La2CuNi2 (Immm)

La2CuNi2 was built from La2IrNi2 (Immm) by replacing Ir by Cu.

Structure relaxed by r2SCAN in our DFT code. Relaxed separately: the hybrid HSE06 (our DFT code).

Computing times, on virtual CPUs of a shared AMD EPYC server
Method | k-points | One run
r2SCAN (our DFT code) | 11×11×11 | 2.1 min on 1 CPU
r2SCAN+rVV10 (our DFT code) | 11×11×11 | 77 s on 1 CPU
HSE06 (our DFT code) | 9×9×9 | 60 s on 8 CPUs
One run is the wall time to compute the 5-atom cell from scratch, at fixed geometry with those k-points, plus any analysis of its bands, orbitals and charges, which differs between methods.

The properties listed below are for a state with no moment on Ni. The plasma energy is the unscreened one, from the bands' slopes on the Fermi surface, which was sampled on a fine grid of its own, and not on the k-mesh. It is not the plasmon's energy, which is shifted by transitions between bands. Among metals that have been measured, Drude fits to optical data mostly come within 10% of such values for simple and noble metals. They are up to about 40% lower for transition metals and their compounds, and lower still for strongly correlated ones. The mean over directions is a root mean square. The resistivity is only the part that phonons cause in a perfect, ordered crystal, by the Boltzmann equation with harmonic phonons and no thermal expansion. In tests, half of 74 compounds measured 1.1 to 2 times r2SCAN's value, or 1.2 to 2.1 times PBEsol's, in part from their defects. A quarter measured more, carbides often several times as much, and a few about a third less than was computed. With a mean free path under about 3 nm a real metal's resistivity begins to saturate. That is left out, and may be why PBEsol puts titanium's and vanadium's about 25% high. Vanadium's is 60% high in r2SCAN, which makes its coupling too strong. The mean over directions is the inverse of the mean conductivity, and is near a polycrystal's value. HSE06 tends to make a metal's bands too wide and its moments too large, so a GGA is often nearer to measurement.

The crystal is orthorhombic (Immm). Its primitive cell in JSON:
{"lattice_angstrom": [[-2.2217, 2.624, 4.1948], [2.2217, -2.624, 4.1948], [2.2217, 2.624, -4.1948]], "species": ["Ni", "Ni", "La", "La", "Cu"], "fractional": [[0.2404, 0.0, 0.2404], [0.7596, 0.0, 0.7596], [0.3072, 0.3072, 0.0], [0.6928, 0.6928, 0.0], [0.0, 0.5, 0.5]]}

Method | Formation energy (eV/atom) | Volume per atom (Å³) | Resistivity from phonons at 300 K (mean over directions), in μΩ cm | Drude plasma energy (mean over directions), in eV
r2SCAN | −0.244 | 19.56 | 76.2 | 3.82
HSE06 | −0.263 | 19.85 | n/a | n/a

It has no band gap in r2SCAN, and the states at the Fermi level are mainly La d and Ni d. It has none in HSE06 either. LDA in the program GPAW has no result, as it didn't converge within the allowed steps.

At 0 K, r2SCAN finds no imaginary vibration in a supercell of 320 atoms.